Relaxed structures: LiMgP

In LiMgP, one P atom in 16 was replaced by Si, As or Se. All runs used one cell of 48 atoms, in which the atoms and the lattice relaxed.

Si substituting for P in LiMgP (F-43m), 1 in 16, relaxed in r2SCAN (VASP):
{"group": "I-43m", "cell": {"a": 11.991}, "sites": [["Li", "8c", 0.1253, 0.1253, 0.1253], ["Li", "24g", 0.1246, 0.3751, 0.3751], ["Mg", "8c", 0.1266, 0.1266, 0.8734], ["Mg", "24g", 0.1245, 0.1245, 0.3747], ["P", "6b", 0, 0, 0.5], ["P", "24g", 0.0001, 0.2511, 0.7489], ["Si", "2a", 0, 0, 0]]}

Si substituting for P in LiMgP (F-43m), 1 in 16, relaxed in PBEsol (VASP):
{"group": "I-43m", "cell": {"a": 11.97}, "sites": [["Li", "8c", 0.1259, 0.1259, 0.1259], ["Li", "24g", 0.1247, 0.3751, 0.3751], ["Mg", "8c", 0.1264, 0.1264, 0.8736], ["Mg", "24g", 0.1245, 0.1245, 0.3748], ["P", "6b", 0, 0, 0.5], ["P", "24g", 0.0001, 0.2511, 0.7489], ["Si", "2a", 0, 0, 0]]}

As substituting for P in LiMgP (F-43m), 1 in 16, relaxed in r2SCAN (VASP):
{"group": "I-43m", "cell": {"a": 11.978}, "sites": [["As", "2a", 0, 0, 0], ["Li", "8c", 0.126, 0.126, 0.126], ["Li", "24g", 0.1246, 0.375, 0.375], ["Mg", "8c", 0.1271, 0.1271, 0.8729], ["Mg", "24g", 0.1248, 0.1248, 0.3752], ["P", "6b", 0, 0, 0.5], ["P", "24g", 0, 0.2505, 0.2505]]}

As substituting for P in LiMgP (F-43m), 1 in 16, relaxed in PBEsol (VASP):
{"group": "I-43m", "cell": {"a": 11.96}, "sites": [["As", "2a", 0, 0, 0], ["Li", "8c", 0.1263, 0.1263, 0.1263], ["Li", "24g", 0.1243, 0.3751, 0.3751], ["Mg", "8c", 0.1273, 0.1273, 0.8727], ["Mg", "24g", 0.1248, 0.1248, 0.3751], ["P", "6b", 0, 0, 0.5], ["P", "24g", 0, 0.2506, 0.2506]]}

Se substituting for P in LiMgP (F-43m), 1 in 16, spin-polarized, relaxed in r2SCAN (VASP):
{"group": "I-43m", "cell": {"a": 11.971}, "sites": [["Li", "8c", 0.1312, 0.1312, 0.1312], ["Li", "24g", 0.1247, 0.3749, 0.3749], ["Mg", "8c", 0.132, 0.132, 0.868], ["Mg", "24g", 0.1244, 0.3747, 0.6253], ["P", "6b", 0, 0, 0.5], ["P", "24g", 0.0006, 0.2499, 0.2499], ["Se", "2a", 0, 0, 0]]}

Se substituting for P in LiMgP (F-43m), 1 in 16, spin-polarized, relaxed in PBEsol (VASP):
{"group": "I-43m", "cell": {"a": 11.955}, "sites": [["Li", "8c", 0.1305, 0.1305, 0.1305], ["Li", "24g", 0.1241, 0.3748, 0.3748], ["Mg", "8c", 0.1322, 0.1322, 0.8678], ["Mg", "24g", 0.1246, 0.3747, 0.6253], ["P", "6b", 0, 0, 0.5], ["P", "24g", 0.0005, 0.25, 0.25], ["Se", "2a", 0, 0, 0]]}
